Relaxed structures: YCu2Sb2S2O4

One point defect at a time was put into YCu2Sb2S2O4: Cu vacancy; Sb-on-Cu antisite; Sb vacancy. The perfect cell has 44 atoms. Its lattice was held, and the atoms relaxed.

YCu2Sb2S2O4 (I4/mmm), relaxed in r2SCAN+D3(BJ):
{"group": "I4/mmm", "cell": {"a": 3.741, "c": 23.382}, "sites": [["Cu", "4d", 0, 0.5, 0.25], ["O", "8g", 0, 0.5, 0.06], ["S", "4e", 0, 0, 0.191], ["Sb", "4e", 0, 0, 0.395], ["Y", "2a", 0, 0, 0]]}

YCu2Sb2S2O4 (I4/mmm), relaxed in rVV10:
{"group": "I4/mmm", "cell": {"a": 3.814, "c": 23.9}, "sites": [["Cu", "4d", 0, 0.5, 0.25], ["O", "8g", 0, 0.5, 0.059], ["S", "4e", 0, 0, 0.1909], ["Sb", "4e", 0, 0, 0.396], ["Y", "2a", 0, 0, 0]]}

A neutral Cu vacancy in YCu2Sb2S2O4 (I4/mmm), 44-atom cell, relaxed in r2SCAN+D3(BJ):
43
Lattice="0 -7.4821 0 7.4821 0 0 -1.8705 -1.8705 11.6909" pbc="T T T"
Y -0.002 -3.738 0.014
Y 3.743 -3.743 0
Y 0.003 -0.003 0
O 1.875 -7.476 1.408
O 5.607 -7.476 1.403
O 0.001 -5.613 1.408
O 3.74 -5.613 1.402
O 1.875 -3.747 1.407
O 5.607 -3.748 1.407
O 0 -1.869 1.401
O 3.741 -1.869 1.398
Sb 1.877 -5.613 2.459
Sb 5.605 -5.615 2.458
Sb 1.887 -1.868 2.465
Sb 5.595 -1.866 2.464
S 3.741 -7.526 4.426
S 3.741 -3.697 4.426
S 0 -7.477 4.521
S 0 -3.747 4.521
Cu 1.977 -7.376 5.846
Cu 5.506 -7.376 5.845
Cu 1.977 -3.848 5.845
Cu 5.505 -3.848 5.845
Cu 0.001 -1.871 5.845
Cu 3.741 -1.871 5.796
Cu 0 -5.612 5.895
S 1.877 -1.87 7.17
S 5.606 -1.871 7.17
S 1.827 -5.611 7.265
S 5.655 -5.612 7.265
Sb -0.005 -7.465 9.227
Sb 3.745 -7.475 9.233
Sb -0.002 -3.758 9.226
Sb 3.743 -3.748 9.231
O 1.877 -7.478 10.284
O 5.605 -7.478 10.287
O -0.001 -5.612 10.293
O 3.742 -5.611 10.288
O 1.876 -3.745 10.284
O 5.606 -3.745 10.283
O -0.001 -1.87 10.29
O 3.742 -1.871 10.283
Y 1.867 -1.868 11.676

A neutral Cu vacancy in YCu2Sb2S2O4 (I4/mmm), 44-atom cell, relaxed in rVV10:
43
Lattice="0 -7.6287 0 7.6287 0 0 -1.9072 -1.9072 11.9501" pbc="T T T"
Y -0.002 -3.812 0.012
Y 3.817 -3.817 0
Y 0.003 -0.003 0
O 1.91 -7.622 1.414
O 5.718 -7.622 1.41
O 0 -5.723 1.415
O 3.814 -5.723 1.41
O 1.91 -3.821 1.415
O 5.718 -3.821 1.415
O 0 -1.906 1.409
O 3.814 -1.906 1.403
Sb 1.912 -5.723 2.49
Sb 5.717 -5.725 2.489
Sb 1.921 -1.905 2.494
Sb 5.707 -1.903 2.493
S 3.815 -7.676 4.529
S 3.815 -3.768 4.529
S 0 -7.628 4.625
S 0 -3.816 4.626
Cu 3.815 -1.907 5.923
Cu 2.041 -7.496 5.975
Cu 5.59 -7.497 5.975
Cu 0 -5.722 6.027
Cu 2.04 -3.947 5.975
Cu 5.589 -3.948 5.975
Cu 0 -1.908 5.975
S 1.909 -1.907 7.324
S 5.721 -1.907 7.326
S 1.861 -5.722 7.421
S 5.768 -5.722 7.422
Sb -0.004 -7.614 9.458
Sb 3.818 -7.624 9.461
Sb -0.002 -3.828 9.456
Sb 3.816 -3.819 9.46
O 1.914 -7.625 10.535
O 5.715 -7.625 10.54
O -0.001 -5.721 10.548
O 3.815 -5.721 10.54
O 1.914 -3.817 10.535
O 5.715 -3.817 10.536
O -0.001 -1.908 10.541
O 3.815 -1.908 10.535
Y 1.904 -1.905 11.938

A neutral Sb-on-Cu antisite in YCu2Sb2S2O4 (I4/mmm), 44-atom cell, relaxed in r2SCAN+D3(BJ):
44
Lattice="0 -7.4821 0 7.4821 0 0 -1.8705 -1.8705 11.6909" pbc="T T T"
Y 3.738 -7.483 0.01
Y 3.741 -3.741 0
Y 0.003 -0.003 0
O 1.868 -7.471 1.403
O 5.614 -7.47 1.392
O 0.002 -5.611 1.412
O 3.74 -5.611 1.397
O 1.868 -3.752 1.403
O 5.614 -3.753 1.4
O 0.001 -1.871 1.377
O 3.74 -1.871 1.385
Sb 1.861 -5.609 2.44
Sb 5.622 -5.61 2.436
Sb 1.859 -1.874 2.449
Sb 5.623 -1.873 2.445
S 3.741 -7.709 4.388
S -0.001 -7.518 4.368
S -0.001 -3.705 4.368
S 3.742 -3.513 4.387
Cu -0.001 -5.612 5.654
Cu 1.789 -7.565 5.844
Cu 5.693 -7.564 5.845
Sb 3.741 -5.611 5.845
Cu 1.788 -3.659 5.845
Cu 5.694 -3.659 5.847
Cu 0 -1.87 5.845
Cu 3.741 -1.87 6.037
S 1.642 -5.613 7.304
S 5.838 -5.612 7.303
S 1.834 -1.87 7.323
S 5.648 -1.87 7.323
Sb 0.002 -7.493 9.246
Sb 0.003 -3.73 9.242
Sb 3.74 -7.492 9.255
Sb 3.739 -3.732 9.251
O 1.883 -7.485 10.291
O 5.599 -7.485 10.299
O 0.001 -5.611 10.306
O 3.74 -5.61 10.294
O 1.882 -3.739 10.288
O 5.6 -3.739 10.288
O 0.001 -1.872 10.314
O 3.74 -1.872 10.279
Y 5.612 -5.609 11.681

A neutral Sb-on-Cu antisite in YCu2Sb2S2O4 (I4/mmm), 44-atom cell, relaxed in rVV10:
44
Lattice="0 -7.6287 0 7.6287 0 0 -1.9072 -1.9072 11.9501" pbc="T T T"
Y 3.811 -7.628 0.005
Y 3.815 -3.815 0
Y 0.004 -0.004 0
O 1.906 -7.617 1.411
O 5.723 -7.616 1.399
O 0.002 -5.721 1.415
O 3.813 -5.721 1.407
O 1.906 -3.826 1.407
O 5.723 -3.827 1.403
O 0.001 -1.908 1.382
O 3.814 -1.907 1.391
Sb 1.901 -5.72 2.468
Sb 5.728 -5.722 2.463
Sb 1.903 -1.909 2.475
Sb 5.725 -1.908 2.471
S 3.816 -7.857 4.448
S 3.817 -3.584 4.447
S -0.001 -7.65 4.489
S -0.001 -3.793 4.489
Cu 0 -5.722 5.808
Cu 1.824 -7.712 5.974
Cu 5.804 -7.711 5.975
Sb 3.814 -5.721 5.975
Cu 1.823 -3.731 5.975
Cu 5.805 -3.731 5.977
Cu -0.001 -1.907 5.975
Cu 3.815 -1.907 6.143
S 1.677 -5.724 7.503
S 5.95 -5.723 7.502
S 1.886 -1.907 7.461
S 5.743 -1.906 7.462
Sb 0.001 -7.632 9.479
Sb 3.815 -7.635 9.487
Sb 0.002 -3.81 9.475
Sb 3.813 -3.809 9.482
O 1.92 -7.63 10.547
O 3.814 -5.72 10.543
O 1.919 -3.814 10.543
O 5.71 -3.814 10.539
O 3.814 -1.909 10.535
O 5.709 -7.63 10.552
O 0 -5.721 10.559
O 0 -1.908 10.568
Y 5.721 -5.718 11.945

A neutral Sb vacancy in YCu2Sb2S2O4 (I4/mmm), 44-atom cell, relaxed in r2SCAN+D3(BJ):
43
Lattice="0 -7.4821 0 7.4821 0 0 -1.8705 -1.8705 11.6909" pbc="T T T"
O 1.871 -7.486 1.373
O 5.61 -7.504 1.449
O -0.004 -5.611 1.373
O 3.744 -5.612 1.372
O 1.87 -3.738 1.372
O 5.611 -3.72 1.448
O -0.022 -1.872 1.449
O 3.762 -1.871 1.448
Sb 1.87 -5.612 2.349
Sb 5.611 -5.612 2.369
Sb 1.87 -1.871 2.369
Sb 5.611 -1.871 2.44
S 0.004 -7.478 4.47
S 3.741 -7.479 4.54
S 0.003 -3.741 4.54
S 3.74 -3.743 4.544
Cu 1.855 -7.482 5.837
Cu 5.63 -7.479 5.835
Cu 0 -5.627 5.837
Cu 0.003 -1.852 5.835
Cu 3.742 -5.601 5.888
Cu 1.881 -3.74 5.888
Cu 5.603 -3.743 5.885
Cu 3.74 -1.879 5.885
S 1.851 -5.631 7.199
S 5.633 -5.631 7.2
S 1.851 -1.849 7.2
S 5.633 -1.849 7.195
Sb 0 -7.483 9.187
Sb 3.74 -7.483 9.332
Sb -0.001 -3.742 9.332
O 1.774 -7.483 10.182
O 5.707 -7.483 10.182
O -0.001 -5.708 10.182
O -0.001 -1.775 10.182
O 3.741 -9.079 10.459
O 3.741 -5.887 10.458
O -1.597 -3.741 10.459
O 1.595 -3.742 10.458
Y 1.89 -5.592 11.578
Y 5.59 -5.592 11.578
Y 1.89 -1.892 11.578
Y 5.591 -1.891 11.579

A neutral Sb vacancy in YCu2Sb2S2O4 (I4/mmm), 44-atom cell, relaxed in rVV10:
43
Lattice="0 -7.6287 0 7.6287 0 0 -1.9072 -1.9072 11.9501" pbc="T T T"
O 1.907 -7.635 1.377
O -0.006 -5.722 1.377
O 3.819 -5.722 1.377
O 1.907 -3.81 1.377
O 5.72 -7.654 1.461
O 5.721 -3.791 1.461
O -0.025 -1.909 1.461
O 3.838 -1.908 1.461
Sb 1.906 -5.723 2.375
Sb 5.721 -5.723 2.4
Sb 1.906 -1.908 2.4
Sb 5.721 -1.908 2.479
S 0.006 -7.623 4.576
S 3.813 -7.624 4.64
S 0.005 -3.816 4.64
S 3.811 -3.817 4.638
Cu 1.894 -7.628 5.969
Cu 5.739 -7.625 5.966
Cu 0.001 -5.735 5.969
Cu 3.816 -5.709 6.017
Cu 1.92 -3.813 6.017
Cu 5.711 -3.816 6.013
Cu 0.004 -1.89 5.966
Cu 3.813 -1.918 6.013
S 5.739 -1.89 7.346
S 1.891 -5.737 7.352
S 5.739 -5.737 7.352
S 1.892 -1.889 7.352
Sb -0.001 -7.629 9.419
Sb 3.814 -7.63 9.567
Sb -0.001 -3.815 9.567
O 1.808 -7.63 10.442
O 5.819 -7.63 10.441
O -0.001 -5.821 10.442
O -0.001 -1.81 10.441
O 3.814 -9.265 10.709
O 3.814 -5.994 10.709
O -1.636 -3.815 10.709
O 1.634 -3.815 10.709
Y 1.929 -5.7 11.837
Y 5.698 -5.699 11.836
Y 1.929 -1.931 11.836
Y 5.698 -1.931 11.836
